Computed properties of Ta3W2Nb (P4/mmm)

This crystal was built from Ta3W2Mo (P4/mmm) by replacing Mo by Nb.

r2SCAN: meta-GGA DFT (our DFT code), gave the structure
HSE06: hybrid DFT (our DFT code), relaxed for itself
PBEsol: plane-wave DFT (our DFT code), relaxed for itself
SevenNet-l3i5: machine-learned potential, relaxed for itself

Computing times, on virtual CPUs of a shared Intel Xeon server
Method | k-points | One run
r2SCAN (our DFT code) | 11×11×4 | 66 s on 1 CPU
r2SCAN (VASP) | 11×11×4 | not given
PBEsol (our DFT code) | 11×11×4 | 56 s on 1 CPU
r2SCAN (our DFT code, second run) | 11×11×4 | 1.9 min on 1 CPU
HSE06 (our DFT code) | 9×9×3 | 65 s on 4 CPUs
HSE03 (our DFT code) | 9×9×3 | 62 s on 4 CPUs
SevenNet-l3i5 | n/a | under 1 s on 1 CPU
PBEsol+DMFT (w2dynamics) | 12×12×4 | not given
One run is the wall time to compute the 6-atom cell from scratch, at fixed geometry with those k-points, plus any analysis of its bands, orbitals and charges, which differs between methods. DMFT's k-points and times are for primitive cells, which can have fewer atoms, and one run covers its bands and all the iterations of its loop.

HSE06 tends to make a metal's bands too wide and its moments too large, so a GGA is often nearer to measurement. The density of states is a broadened average over interpolated bands, and can be 20% or more from the value at the Fermi level itself.

The crystal is tetragonal (P4/mmm). Its primitive cell in POSCAR format:
Ta3W2Nb
1.0
3.2417 0 0
0 3.2417 0
0 0 9.8219
Nb Ta W
1 3 2
Direct
0.5 0.5 0.5
0 0 0
0 0 0.325
0 0 0.675
0.5 0.5 0.1656
0.5 0.5 0.8344

At 0 K, r2SCAN finds no imaginary vibration at the zone centre.

Property | Method and value
Formation energy (eV/atom) | r2SCAN gives −0.062, HSE06 gives −0.057, PBEsol gives −0.066, SevenNet-l3i5 gives −0.108
Volume per atom (Å³) | r2SCAN gives 17.20, HSE06 gives 17.19, PBEsol gives 16.86, SevenNet-l3i5 gives 17.43
Bulk modulus (GPa) | HSE06 gives 229, PBEsol gives 233, SevenNet-l3i5 gives 211
Density of states at E_F (states/eV per atom) | r2SCAN gives 0.92, HSE06 gives 0.83, PBEsol gives 0.93
Shear modulus (GPa) | PBEsol gives 65, SevenNet-l3i5 gives 38
Debye temperature from elasticity (K) | PBEsol gives 260, SevenNet-l3i5 gives 202
Highest phonon at Γ (cm⁻¹) | r2SCAN gives 209, PBEsol gives 212, SevenNet-l3i5 gives 188

It has no band gap in r2SCAN, and the states at the Fermi level are mainly Ta d and W d. It has none in HSE06 or HSE03 either. Dynamical mean-field theory (PBEsol+DMFT in w2dynamics; U = 3 eV and J = 0.48 eV on Nb d) describes the paramagnet at 600 K. Such results depend on U and J. The paramagnet is a Fermi liquid. It has a mass enhancement of 1.0 and no large unscreened d moment.